Relaxed structures: SrCaPbTiO6

Biaxial strain was applied to SrCaPbTiO6 in the (001) plane. Positive strain is tensile. The atoms and the rest of the lattice relaxed, so that the only stress is the imposed one.

SrCaPbTiO6 (I-4), -0.75% biaxial strain in the (001) plane, relaxed in PBEsol:
{"group": "I-4", "cell": {"a": 5.548, "c": 8.209}, "sites": [["Ca", "2c", 0, 0.5, 0.25], ["O", "4e", 0, 0, 0.2383], ["O", "8g", 0.1673, 0.6931, 0.0127], ["Pb", "2b", 0, 0, 0.5], ["Sr", "2d", 0, 0.5, 0.75], ["Ti", "2a", 0, 0, 0]]}

SrCaPbTiO6 (I-4), -1.5% biaxial strain in the (001) plane, relaxed in PBEsol:
{"group": "I-4", "cell": {"a": 5.506, "c": 8.253}, "sites": [["Ca", "2c", 0, 0.5, 0.25], ["O", "4e", 0, 0, 0.2384], ["O", "8g", 0.1657, 0.6915, 0.013], ["Pb", "2b", 0, 0, 0.5], ["Sr", "2d", 0, 0.5, 0.75], ["Ti", "2a", 0, 0, 0]]}

SrCaPbTiO6 (I-4), -2.25% biaxial strain in the (001) plane, relaxed in PBEsol:
{"group": "I-4", "cell": {"a": 5.464, "c": 8.299}, "sites": [["Ca", "2c", 0, 0.5, 0.25], ["O", "4e", 0, 0, 0.2385], ["O", "8g", 0.164, 0.6899, 0.0134], ["Pb", "2b", 0, 0, 0.5], ["Sr", "2d", 0, 0.5, 0.75], ["Ti", "2a", 0, 0, 0]]}

SrCaPbTiO6 (I-4), -2.25% biaxial strain in the (001) plane, other dimensions held, relaxed in PBEsol:
{"group": "I-4", "cell": {"a": 5.464, "c": 8.166}, "sites": [["Ca", "2c", 0, 0.5, 0.25], ["O", "4e", 0, 0, 0.2386], ["O", "8g", 0.1647, 0.6903, 0.0131], ["Pb", "2b", 0, 0, 0.5], ["Sr", "2d", 0, 0.5, 0.75], ["Ti", "2a", 0, 0, 0]]}
